Relaxed structures: V3Al

In V3Al, every V atom was replaced by Zr, Ta or W. Each began in the structure of V3Al, and the atoms and the lattice relaxed within its symmetry.

W3Al (Pm-3n), held on the lattice of V3Al, relaxed in PBEsol:
{"group": "Pm-3n", "cell": {"a": 4.751}, "sites": [["Al", "2a", 0, 0, 0], ["W", "6c", 0, 0.5, 0.25]]}
